Relaxed structures: VRuCoGa

In VRuCoGa, one V atom in 8 was replaced by Ti or Mo. All runs used one cell of 32 atoms, in which the atoms and the lattice relaxed.

VRuCoGa (F-43m), spin-polarized, relaxed in PBEsol:
{"group": "F-43m", "cell": {"a": 5.832}, "sites": [["Co", "4d", 0.25, 0.25, 0.75], ["Ga", "4b", 0, 0, 0.5], ["Ru", "4c", 0.25, 0.25, 0.25], ["V", "4a", 0, 0, 0]]}

Ti substituting for V in VRuCoGa (F-43m), 1 in 8, spin-polarized, relaxed in PBEsol:
{"group": "F-43m", "cell": {"a": 11.681}, "sites": [["Co", "16e", 0.1245, 0.1245, 0.6245], ["Co", "16e", 0.1258, 0.1258, 0.1258], ["Ga", "4c", 0.25, 0.25, 0.25], ["Ga", "4d", 0.25, 0.25, 0.75], ["Ga", "24f", 0, 0, 0.2502], ["Ru", "16e", 0.1254, 0.1254, 0.3746], ["Ru", "16e", 0.1266, 0.1266, 0.8734], ["Ti", "4a", 0, 0, 0], ["V", "4b", 0, 0, 0.5], ["V", "24g", 0, 0.25, 0.75]]}

Ti substituting for V in VRuCoGa (F-43m), 1 in 8, spin-polarized, relaxed in r2SCAN:
{"group": "F-43m", "cell": {"a": 11.761}, "sites": [["Co", "16e", 0.1244, 0.1244, 0.6244], ["Co", "16e", 0.1261, 0.1261, 0.1261], ["Ga", "4c", 0.25, 0.25, 0.25], ["Ga", "4d", 0.25, 0.25, 0.75], ["Ga", "24f", 0, 0, 0.2501], ["Ru", "16e", 0.1255, 0.1255, 0.3745], ["Ru", "16e", 0.1267, 0.1267, 0.8733], ["Ti", "4a", 0, 0, 0], ["V", "4b", 0, 0, 0.5], ["V", "24g", 0.0003, 0.25, 0.75]]}

Mo substituting for V in VRuCoGa (F-43m), 1 in 8, spin-polarized, relaxed in PBEsol:
{"group": "F-43m", "cell": {"a": 11.7}, "sites": [["Co", "16e", 0.1251, 0.1251, 0.6251], ["Co", "16e", 0.1269, 0.1269, 0.1269], ["Ga", "4c", 0.25, 0.25, 0.25], ["Ga", "4d", 0.25, 0.25, 0.75], ["Ga", "24f", 0, 0, 0.2502], ["Mo", "4a", 0, 0, 0], ["Ru", "16e", 0.1245, 0.1245, 0.3755], ["Ru", "16e", 0.1263, 0.1263, 0.8737], ["V", "4b", 0, 0, 0.5], ["V", "24g", 0.0003, 0.25, 0.25]]}

Mo substituting for V in VRuCoGa (F-43m), 1 in 8, spin-polarized, relaxed in r2SCAN:
{"group": "F-43m", "cell": {"a": 11.784}, "sites": [["Co", "16e", 0.1254, 0.1254, 0.6254], ["Co", "16e", 0.1272, 0.1272, 0.1272], ["Ga", "4c", 0.25, 0.25, 0.25], ["Ga", "4d", 0.25, 0.25, 0.75], ["Ga", "24f", 0, 0, 0.2503], ["Mo", "4a", 0, 0, 0], ["Ru", "16e", 0.1244, 0.1244, 0.3756], ["Ru", "16e", 0.126, 0.126, 0.874], ["V", "4b", 0, 0, 0.5], ["V", "24g", 0.0001, 0.25, 0.25]]}
